Relaxed structures: V8Ru

In V8Ru, one V atom in 24 (next to 2 Ru and 6 V) was replaced by Cr or Nb. All runs used one cell of 27 atoms, in which the atoms and the lattice relaxed.

V8Ru (I4/mmm), relaxed in PBEsol:
{"group": "I4/mmm", "cell": {"a": 8.878, "c": 2.947}, "sites": [["Ru", "2a", 0, 0, 0], ["V", "8h", 0.1674, 0.1674, 0.5], ["V", "8i", 0, 0.3343, 0]]}

V8Ru (I4/mmm), relaxed in r2SCAN+rVV10:
{"group": "I4/mmm", "cell": {"a": 8.929, "c": 2.957}, "sites": [["Ru", "2a", 0, 0, 0], ["V", "8h", 0.1671, 0.1671, 0.5], ["V", "8i", 0, 0.335, 0]]}

V8Ru (I4/mmm), relaxed in HSE12s:
{"group": "I4/mmm", "cell": {"a": 8.901, "c": 2.925}, "sites": [["Ru", "2a", 0, 0, 0], ["V", "8h", 0.1668, 0.1668, 0.5], ["V", "8i", 0, 0.3361, 0]]}

V8Ru (I4/mmm), relaxed in HSE06:
{"group": "I4/mmm", "cell": {"a": 8.924, "c": 2.934}, "sites": [["Ru", "2a", 0, 0, 0], ["V", "8h", 0.1671, 0.1671, 0.5], ["V", "8i", 0, 0.3363, 0]]}

Cr substituting for V (next to 2 Ru and 6 V) in V8Ru (I4/mmm), 1 in 24, relaxed in r2SCAN:
{"group": "Fmm2", "cell": {"a": 8.904, "b": 12.49, "c": 12.738}, "sites": [["Cr", "4a", 0, 0, 0.9972], ["Ru", "4a", 0, 0, 0.6668], ["Ru", "8d", 0.1661, 0, 0.1663], ["V", "4a", 0, 0, 0.3337], ["V", "8c", 0, 0.1666, 0.1667], ["V", "8c", 0, 0.1682, 0.8333], ["V", "8c", 0, 0.1683, 0.4999], ["V", "8d", 0.1649, 0, 0.8352], ["V", "8d", 0.1663, 0, 0.5003], ["V", "16e", 0.1641, 0.1651, 0.9993], ["V", "16e", 0.1668, 0.1676, 0.3338], ["V", "16e", 0.1669, 0.1673, 0.6666]]}

Cr substituting for V (next to 2 Ru and 6 V) in V8Ru (I4/mmm), 1 in 24, relaxed in PBEsol:
{"group": "Fmm2", "cell": {"a": 8.837, "b": 12.456, "c": 12.588}, "sites": [["Cr", "4a", 0, 0, 0.997], ["Ru", "4a", 0, 0, 0.6668], ["Ru", "8d", 0.1661, 0, 0.1663], ["V", "4a", 0, 0, 0.3342], ["V", "8c", 0, 0.1669, 0.1666], ["V", "8c", 0, 0.1674, 0.8334], ["V", "8c", 0, 0.1676, 0.4999], ["V", "8d", 0.165, 0, 0.8354], ["V", "8d", 0.1667, 0, 0.4998], ["V", "16e", 0.1646, 0.1651, 0.9995], ["V", "16e", 0.1668, 0.1676, 0.6666], ["V", "16e", 0.1668, 0.167, 0.3337]]}

Cr substituting for V (next to 2 Ru and 6 V) in V8Ru (I4/mmm), 1 in 24, relaxed in r2SCAN+rVV10:
{"group": "Fmm2", "cell": {"a": 8.877, "b": 12.491, "c": 12.681}, "sites": [["Cr", "4a", 0, 0, 0.9972], ["Ru", "4a", 0, 0, 0.6668], ["Ru", "8d", 0.1661, 0, 0.1663], ["V", "4a", 0, 0, 0.3338], ["V", "8c", 0, 0.1666, 0.1667], ["V", "8c", 0, 0.168, 0.8334], ["V", "8c", 0, 0.1682, 0.4998], ["V", "8d", 0.1649, 0, 0.8353], ["V", "8d", 0.1663, 0, 0.5002], ["V", "16e", 0.1642, 0.1651, 0.9992], ["V", "16e", 0.1668, 0.1674, 0.3339], ["V", "16e", 0.1669, 0.1673, 0.6666]]}

Cr substituting for V (next to 2 Ru and 6 V) in V8Ru (I4/mmm), 1 in 24, relaxed in HSE12s (doubtful: the cells may differ in a second way, such as a distortion that only some of them made, so their differences needn't come from the stated change):
{"group": "Fmm2", "cell": {"a": 8.859, "b": 12.081, "c": 12.957}, "sites": [["Cr", "4a", 0, 0, 0.9985], ["Ru", "4a", 0, 0, 0.6661], ["Ru", "8d", 0.1665, 0, 0.1668], ["V", "4a", 0, 0, 0.3331], ["V", "8c", 0, 0.1658, 0.1673], ["V", "8c", 0, 0.1686, 0.8321], ["V", "8c", 0, 0.1714, 0.5011], ["V", "8d", 0.165, 0, 0.8342], ["V", "8d", 0.1654, 0, 0.5013], ["V", "16e", 0.1624, 0.1637, 0.9998], ["V", "16e", 0.1668, 0.1686, 0.3334], ["V", "16e", 0.1669, 0.1673, 0.6661]]}

Cr substituting for V (next to 2 Ru and 6 V) in V8Ru (I4/mmm), 1 in 24, relaxed in HSE06 (doubtful: the cells may differ in a second way, such as a distortion that only some of them made, so their differences needn't come from the stated change):
{"group": "Fmm2", "cell": {"a": 8.866, "b": 12.227, "c": 12.865}, "sites": [["Cr", "4a", 0, 0, 0.9977], ["Ru", "4a", 0, 0, 0.6666], ["Ru", "8d", 0.1662, 0, 0.1666], ["V", "4a", 0, 0, 0.333], ["V", "8c", 0, 0.1667, 0.1672], ["V", "8c", 0, 0.1694, 0.832], ["V", "8c", 0, 0.1706, 0.5012], ["V", "8d", 0.1647, 0, 0.8352], ["V", "8d", 0.1651, 0, 0.5009], ["V", "16e", 0.1625, 0.1647, 0.9997], ["V", "16e", 0.1665, 0.1689, 0.3331], ["V", "16e", 0.167, 0.1675, 0.6664]]}

Nb substituting for V (next to 2 Ru and 6 V) in V8Ru (I4/mmm), 1 in 24, relaxed in r2SCAN:
{"group": "Fmm2", "cell": {"a": 8.949, "b": 12.564, "c": 12.86}, "sites": [["Nb", "4a", 0, 0, 0.9989], ["Ru", "4a", 0, 0, 0.6663], ["Ru", "8d", 0.1687, 0, 0.169], ["V", "4a", 0, 0, 0.3342], ["V", "8c", 0, 0.1683, 0.4997], ["V", "8c", 0, 0.1687, 0.1687], ["V", "8c", 0, 0.1697, 0.8316], ["V", "8d", 0.1631, 0, 0.4999], ["V", "8d", 0.1703, 0, 0.83], ["V", "16e", 0.1664, 0.1674, 0.6666], ["V", "16e", 0.1667, 0.1683, 0.3336], ["V", "16e", 0.1705, 0.171, 0.0005]]}

Nb substituting for V (next to 2 Ru and 6 V) in V8Ru (I4/mmm), 1 in 24, relaxed in PBEsol:
{"group": "Fmm2", "cell": {"a": 8.885, "b": 12.514, "c": 12.715}, "sites": [["Nb", "4a", 0, 0, 0.9987], ["Ru", "4a", 0, 0, 0.6663], ["Ru", "8d", 0.1689, 0, 0.1689], ["V", "4a", 0, 0, 0.3346], ["V", "8c", 0, 0.1676, 0.4998], ["V", "8c", 0, 0.1688, 0.1687], ["V", "8c", 0, 0.1692, 0.8314], ["V", "8d", 0.1631, 0, 0.4995], ["V", "8d", 0.1701, 0, 0.8307], ["V", "16e", 0.1664, 0.1677, 0.6666], ["V", "16e", 0.1667, 0.1676, 0.3336], ["V", "16e", 0.1701, 0.1702, 0.0004]]}

Nb substituting for V (next to 2 Ru and 6 V) in V8Ru (I4/mmm), 1 in 24, relaxed in r2SCAN+rVV10:
{"group": "Fmm2", "cell": {"a": 8.923, "b": 12.551, "c": 12.814}, "sites": [["Nb", "4a", 0, 0, 0.9988], ["Ru", "4a", 0, 0, 0.6663], ["Ru", "8d", 0.1687, 0, 0.169], ["V", "4a", 0, 0, 0.3343], ["V", "8c", 0, 0.1682, 0.4997], ["V", "8c", 0, 0.1687, 0.1687], ["V", "8c", 0, 0.1696, 0.8316], ["V", "8d", 0.1631, 0, 0.4998], ["V", "8d", 0.1703, 0, 0.8302], ["V", "16e", 0.1664, 0.1674, 0.6666], ["V", "16e", 0.1668, 0.1681, 0.3337], ["V", "16e", 0.1704, 0.1708, 0.0004]]}

Nb substituting for V (next to 2 Ru and 6 V) in V8Ru (I4/mmm), 1 in 24, relaxed in HSE12s (doubtful: the cells may differ in a second way, such as a distortion that only some of them made, so their differences needn't come from the stated change):
{"group": "Fmm2", "cell": {"a": 8.904, "b": 12.207, "c": 13.019}, "sites": [["Nb", "4a", 0, 0, 0.998], ["Ru", "4a", 0, 0, 0.6666], ["Ru", "8d", 0.1682, 0, 0.1686], ["V", "4a", 0, 0, 0.3332], ["V", "8c", 0, 0.1677, 0.501], ["V", "8c", 0, 0.1685, 0.1688], ["V", "8c", 0, 0.1705, 0.8306], ["V", "8d", 0.1636, 0, 0.5007], ["V", "8d", 0.1712, 0, 0.8292], ["V", "16e", 0.1662, 0.1692, 0.3318], ["V", "16e", 0.1663, 0.1671, 0.667], ["V", "16e", 0.1717, 0.1733, 0.0023]]}

Nb substituting for V (next to 2 Ru and 6 V) in V8Ru (I4/mmm), 1 in 24, relaxed in HSE06 (doubtful: the cells may differ in a second way, such as a distortion that only some of them made, so their differences needn't come from the stated change):
{"group": "Fmm2", "cell": {"a": 8.918, "b": 12.314, "c": 12.967}, "sites": [["Nb", "4a", 0, 0, 0.9982], ["Ru", "4a", 0, 0, 0.6665], ["Ru", "8d", 0.1683, 0, 0.1686], ["V", "4a", 0, 0, 0.3339], ["V", "8c", 0, 0.1686, 0.5007], ["V", "8c", 0, 0.1687, 0.1688], ["V", "8c", 0, 0.1708, 0.8308], ["V", "8d", 0.1636, 0, 0.5002], ["V", "8d", 0.1711, 0, 0.8295], ["V", "16e", 0.1664, 0.1674, 0.6669], ["V", "16e", 0.1667, 0.1696, 0.3322], ["V", "16e", 0.1713, 0.1732, 0.0019]]}
